Orthorhombic BaNiF4 from first principles

The starting structure is Materials Project mp-555321.

Method
VASP relaxed the atoms and the lattice in PBE+U, with PBE PAW potentials (F, Ni_pv, Ba_sv_GW), a 520 eV cutoff, Gaussian smearing of 0.05 eV, U = 6.2 eV on Ni d and 4×3×3 k-points along the computed cell's own vectors. r2SCAN was run once at that geometry, with no U, from the same starting spins. The spins are collinear and spin–orbit coupling is left out, so no moment has an orbital part. An atom's moment is the part within a sphere round it, so the atoms' moments needn't add up to the cell's. In a test, such moments on V to Ni lay typically 0.2 to 0.4 μB from measured ordered moments. In a test, a search of spin orders like the one below ended with antiparallel spins for three in four known antiferromagnets, and with parallel ones for seven in eight ferromagnets.

Computing times, on virtual CPUs of a shared Intel Xeon server
Method | k-points | Work | Runs | Total CPU time
PBE+U (VASP) | 4×3×3 | 1 cell of 24 atoms, relaxed | 8 | 12 h
r2SCAN (VASP) | 4×3×3 | 1 cell of 24 atoms, fixed geometry | 1 | 2 h
A total includes any relaxation, mostly from another method's geometry, and further runs for band edges, spin states, other properties or references, whose cells and meshes can differ.

The PBE+U formation energy is against the pure elements, each relaxed by the same method but with no U on Ni. It includes the fitted corrections of Wang et al. (2021) that the Materials Project uses: −0.462 eV for each F and −2.541 eV for each Ni. In a test on known compounds, such values lay typically 0.05 eV per atom from measured enthalpies, and over 0.18 in one case of ten. It doesn't show whether the crystal is stable against other compounds.

Results
Property | Method and value
Net spin moment of the 24-atom cell | PBE+U gives 0.00 μB, r2SCAN gives 0.00 μB
Formation energy | PBE+U gives −3.290 eV/atom
Volume | PBE+U gives 15.14 Å³ per atom

In PBE+U the state given has antiparallel spins that cancel, and a gap at the computed k-points. Its spins started with sizes of 3 μB on Ni. The cell was doubled to hold this order. The crystal was first relaxed from a start with parallel spins, and two other patterns of signs were then tried at that geometry. The lower lay 19 meV per atom of Ni below the first state, so it was relaxed in its turn and is the one given. The first had parallel spins, with a net moment of 8.00 μB for this cell. An order that wasn't tried may lie lower. The relaxation kept the symmetry of the atoms and their starting spins. Any distortions of under 0.02 Å were then averaged out.

Structure
The crystal is orthorhombic (Cmc21). Its 24-atom cell in POSCAR format:
BaNiF4
1.0
0 0 5.8763
2.0901 -7.395 0
8.3606 0 0
F Ni Ba
16 4 4
Direct
0.2744 0.6732 0.0817
0.4892 0.1616 0.2096
0.6796 0.9433 0.0142
0.1796 0.0567 0.4858
0.8063 0.6033 0.0992
0.3063 0.3967 0.4008
0.7744 0.3268 0.4183
0.9892 0.8384 0.2904
0.2744 0.6732 0.5817
0.4892 0.1616 0.7096
0.6796 0.9433 0.5142
0.1796 0.0567 0.9858
0.8063 0.6033 0.5992
0.3063 0.3967 0.9008
0.7744 0.3268 0.9183
0.9892 0.8384 0.7904
0.9989 0.8277 0.0431
0.4989 0.1723 0.4569
0.9989 0.8277 0.5431
0.4989 0.1723 0.9569
0.042 0.2972 0.1757
0.542 0.7028 0.3243
0.042 0.2972 0.6757
0.542 0.7028 0.8243

Spin moments in μB, in the same order of atoms:
PBE+U: 0.02 0.00 0.00 0.00 0.02 0.02 0.02 0.00 −0.02 0.00 0.00 0.00 −0.02 −0.02 −0.02 0.00 1.83 1.83 −1.83 −1.83 0.00 0.00 0.00 0.00
r2SCAN: 0.04 0.00 0.00 0.00 0.04 0.04 0.04 0.00 −0.04 0.00 0.00 0.00 −0.04 −0.04 −0.04 0.00 1.74 1.74 −1.74 −1.74 0.00 0.00 0.00 0.00

Experiment
The measured lattice constant a is 4.1591 Å at 296 K (Kim et al., 2010), while PBE+U gives 4.180 Å. The measured lattice constant b is 14.492 Å at 296 K (Kim et al., 2010), while PBE+U gives 14.790 Å. The measured lattice constant c is 5.8078 Å at 296 K (Kim et al., 2010), while PBE+U gives 5.876 Å. The measured ordered moment of Ni is 1.96 μB at 4 K (Cox et al., 1970; it includes the orbital moment), while PBE+U gives 1.83 μB.